Relaxed structures: Pb2TeS

A uniaxial stress strained Pb2TeS along [11-20]. Positive strain is tensile. Indices refer to the conventional cell of the ordered crystal (R-3m). On the cubic axes of the simpler crystal in which S and Te aren't told apart, [11-20] is of the type <110>. The atoms and the rest of the lattice relaxed, so that the only stress is the imposed one.

Pb2TeS (R-3m), -1% uniaxial strain along [11-20], relaxed in PBEsol (GPAW):
{"group": "C2/m", "cell": {"a": 7.563, "b": 4.312, "c": 7.548, "beta": 109.19}, "sites": [["Pb", "4i", 0.2409, 0, 0.7239], ["S", "2d", 0, 0.5, 0.5], ["Te", "2a", 0, 0, 0]]}

Pb2TeS (R-3m), +1% uniaxial strain along [11-20], relaxed in PBEsol (GPAW):
{"group": "C2/m", "cell": {"a": 7.525, "b": 4.399, "c": 7.514, "beta": 109.81}, "sites": [["Pb", "4i", 0.2417, 0, 0.7236], ["S", "2d", 0, 0.5, 0.5], ["Te", "2a", 0, 0, 0]]}

Pb2TeS (R-3m), +2% uniaxial strain along [11-20], relaxed in PBEsol (GPAW):
{"group": "C2/m", "cell": {"a": 7.508, "b": 4.442, "c": 7.496, "beta": 110.11}, "sites": [["Pb", "4i", 0.2421, 0, 0.7235], ["S", "2d", 0, 0.5, 0.5], ["Te", "2a", 0, 0, 0]]}

Pb2TeS (R-3m), +2% uniaxial strain along [11-20], other dimensions held, relaxed in PBEsol (GPAW):
{"group": "C2/m", "cell": {"a": 7.544, "b": 4.442, "c": 7.532, "beta": 109.5}, "sites": [["Pb", "4i", 0.2424, 0, 0.7238], ["S", "2d", 0, 0.5, 0.5], ["Te", "2a", 0, 0, 0]]}
